Relaxed structures: TaWS3Te

One point defect at a time was put into TaWS3Te: W-on-S antisite (site 2 of 3); W vacancy; W interstitial. The perfect cell has 24 atoms. Its lattice was held, and the atoms relaxed.

A neutral W-on-S antisite (site 2 of 3) in TaWS3Te (P3m1), 24-atom cell, relaxed in rev-vdW-DF2 (VASP):
{"group": "P3m1", "cell": {"a": 6.672, "c": 12.605}, "sites": [["S", "1c", "2/3", "1/3", 0.1048], ["S", "1c", "2/3", "1/3", 0.3513], ["S", "3d", 0.1633, 0.3266, 0.0998], ["S", "3d", 0.1669, 0.3338, 0.3498], ["S", "3d", 0.505, 0.0099, 0.8966], ["Ta", "1a", 0, 0, 0.2274], ["Ta", "3d", 0.5011, 0.0022, 0.2261], ["Te", "1a", 0, 0, 0.6288], ["Te", "3d", 0.0037, 0.5019, 0.6272], ["W", "1a", 0, 0, 0.9434], ["W", "1c", "2/3", "1/3", 0.7773], ["W", "3d", 0.1595, 0.3191, 0.7894]]}

A neutral W vacancy in TaWS3Te (P3m1), 24-atom cell, relaxed in rev-vdW-DF2 (VASP):
{"group": "P3m1", "cell": {"a": 6.672, "c": 12.605}, "sites": [["S", "1b", "1/3", "2/3", 0.1196], ["S", "1b", "1/3", "2/3", 0.3639], ["S", "1c", "2/3", "1/3", 0.8844], ["S", "3d", 0.1767, 0.3534, 0.8837], ["S", "3d", 0.3345, 0.1673, 0.1168], ["S", "3d", 0.3353, 0.1676, 0.3656], ["Ta", "1c", "2/3", "1/3", 0.2408], ["Ta", "3d", 0.1645, 0.3289, 0.2411], ["Te", "1c", "2/3", "1/3", 0.6373], ["Te", "3d", 0.164, 0.328, 0.6082], ["W", "3d", 0.2999, 0.15, 0.7799]]}

A neutral W interstitial in TaWS3Te (P3m1), 24-atom cell, relaxed in rev-vdW-DF2 (VASP):
{"group": "P3m1", "cell": {"a": 6.672, "c": 12.605}, "sites": [["S", "1a", 0, 0, 0.132], ["S", "1a", 0, 0, 0.3835], ["S", "1c", "2/3", "1/3", 0.8965], ["S", "3d", 0.0001, 0.5001, 0.1348], ["S", "3d", 0.0037, 0.5018, 0.38], ["S", "3d", 0.1654, 0.3309, 0.8953], ["Ta", "1b", "1/3", "2/3", 0.016], ["Ta", "3d", 0.3288, 0.1644, 0.2579], ["Te", "1c", "2/3", "1/3", 0.6207], ["Te", "3d", 0.1664, 0.3329, 0.6233], ["W", "1b", "1/3", "2/3", 0.2587], ["W", "1b", "1/3", "2/3", 0.7749], ["W", "3d", 0.3368, 0.1684, 0.7776]]}
